Relaxed structures: TaWMo2S8

One point defect at a time was put into TaWMo2S8: Ta-on-Mo antisite (site 1 of 2); Mo vacancy (site 2 of 2). The perfect cell has 24 atoms. Its lattice was held, and the atoms relaxed.

A neutral Ta-on-Mo antisite (site 1 of 2) in TaWMo2S8 (Pmm2), 24-atom cell, relaxed in PBE+D3(BJ) (GPAW):
{"group": "Amm2", "cell": {"a": 11.964, "b": 6.382, "c": 11.07}, "sites": [["Mo", "2b", 0.5, 0, 0.9161], ["Mo", "4e", 0.5, 0.2497, 0.6666], ["S", "4c", 0.1331, 0, 0.9189], ["S", "4c", 0.1332, 0, 0.4189], ["S", "4c", 0.3694, 0, 0.5854], ["S", "4c", 0.3712, 0, 0.083], ["S", "8f", 0.1309, 0.2499, 0.6648], ["S", "8f", 0.3694, 0.2466, 0.8319], ["Ta", "2b", 0.5, 0, 0.4163], ["Ta", "4d", 0, 0.2496, 0.3351], ["W", "2a", 0, 0, 0.0826], ["W", "2a", 0, 0, 0.5823]]}

A neutral Mo vacancy (site 2 of 2) in TaWMo2S8 (Pmm2), 24-atom cell, relaxed in PBE+D3(BJ) (GPAW):
{"group": "Amm2", "cell": {"a": 11.964, "b": 6.382, "c": 11.07}, "sites": [["Mo", "2b", 0.5, 0, 0.9111], ["Mo", "4e", 0.5, 0.2439, 0.6673], ["S", "4c", 0.1308, 0, 0.9159], ["S", "4c", 0.131, 0, 0.416], ["S", "4c", 0.3715, 0, 0.5852], ["S", "4c", 0.3721, 0, 0.0818], ["S", "8f", 0.1331, 0.2498, 0.17], ["S", "8f", 0.3712, 0.2448, 0.8301], ["Ta", "2a", 0, 0, 0.0863], ["Ta", "2a", 0, 0, 0.5857], ["W", "4d", 0, 0.2498, 0.3337]]}
